Crystal record: Eu2Pt3Si5 (Ibam)

The starting structure is Materials Project mp-1105156.

VASP relaxed the atoms and the lattice in PBE+U, with PBE PAW potentials (Si, Eu, Pt), a 520 eV cutoff, Gaussian smearing of 0.1 eV, U = 6 eV on Eu f and 5×5×5 k-points along the computed cell's own vectors. The spins are collinear and spin–orbit coupling is left out, so no moment has an orbital part. An atom's moment is the part within a sphere round it, so the atoms' moments needn't add up to the cell's. In a test, a search of spin orders like the one below ended with antiparallel spins for three in four known antiferromagnets, and with parallel ones for seven in eight ferromagnets.

Computing times, on virtual CPUs of a shared server
Method | k-points | Work | Runs | Total CPU time
PBE+U (VASP) | 5×5×5 | 1 cell of 20 atoms, relaxed | 7 | 31 h
A total includes any relaxation, mostly from another method's geometry, and further runs for band edges, spin states, other properties or references, whose cells and meshes can differ.

The PBE+U formation energy is against the pure elements, each relaxed by the same method, and has no fitted corrections. In a test on known compounds, such values lay typically 0.05 eV per atom from measured enthalpies, and over 0.18 in one case of ten. It doesn't show whether the crystal is stable against other compounds.

The crystal is orthorhombic (Ibam). Its 20-atom cell in POSCAR format:
Eu2Pt3Si5
1.0
-5.0506 5.8941 3.0381
5.0506 -5.8941 3.0381
5.0506 5.8941 -3.0381
Si Eu Pt
10 4 6
Direct
0.75 0.75 0
0.25 0.25 0
0.0196 0.75 0.2696
0.4804 0.75 0.7304
0.9804 0.25 0.7304
0.5196 0.25 0.2696
0.6117 0.1482 0.7599
0.3883 0.8518 0.2401
0.1117 0.3518 0.4635
0.8883 0.6482 0.5365
0.8706 0.2338 0.1044
0.1294 0.7662 0.8956
0.3706 0.2662 0.6368
0.6294 0.7338 0.3632
0.75 0.25 0.5
0.25 0.75 0.5
0.6353 0.3881 0.0234
0.3647 0.6119 0.9766
0.1353 0.1119 0.2472
0.8647 0.8881 0.7528

Spin moments in μB, in the same order of atoms:
PBE+U: 0.00 0.00 0.00 0.00 0.00 0.00 0.00 0.00 0.00 0.00 6.67 −6.67 6.67 −6.67 0.00 0.00 0.00 0.00 0.00 0.00

Net spin moment of the 20-atom cell: PBE+U gives 0.00 μB
Formation energy: PBE+U gives −0.837 eV/atom
Volume: PBE+U gives 18.09 Å³ per atom

In PBE+U the state given has antiparallel spins that cancel, and no gap or one of under 0.1 eV. Its spins started with sizes of 7 μB on Eu. The crystal was first relaxed from a start with parallel spins, and two other patterns of signs were then tried at that geometry. The lower lay 4 meV per atom of Eu below the first state, so it was relaxed in its turn and is the one given. The first had parallel spins, with a net moment of 27.85 μB for this cell. So small a difference leaves the true order open. The relaxation kept the symmetry of the atoms and their starting spins. Any distortions of under 0.02 Å were then averaged out.

The measured lattice constant a is 10.007 Å at 293 K (Sarkar et al., 2015), while PBE+U gives 10.101 Å. The measured lattice constant b is 11.666 Å at 293 K (Sarkar et al., 2015), while PBE+U gives 11.788 Å. The measured lattice constant c is 6.0011 Å at 293 K (Sarkar et al., 2015), while PBE+U gives 6.076 Å.